Relaxed structures: BiVSe4

In BiVSe4, every Bi atom was replaced by Y or Sb. Each began in the structure of BiVSe4, and the atoms and the lattice relaxed within its symmetry.

YVSe4 (P3m1), held on the lattice of BiVSe4, relaxed in PBE+D3(BJ) (VASP):
{"group": "P3m1", "cell": {"a": 3.683, "c": 11.883}, "sites": [["Se", "1a", 0, 0, 0.7741], ["Se", "1b", "1/3", "2/3", 0.0083], ["Se", "1b", "1/3", "2/3", 0.4703], ["Se", "1c", "2/3", "1/3", 0.2464], ["V", "1a", 0, 0, 0.128], ["Y", "1c", "2/3", "1/3", 0.6229]]}
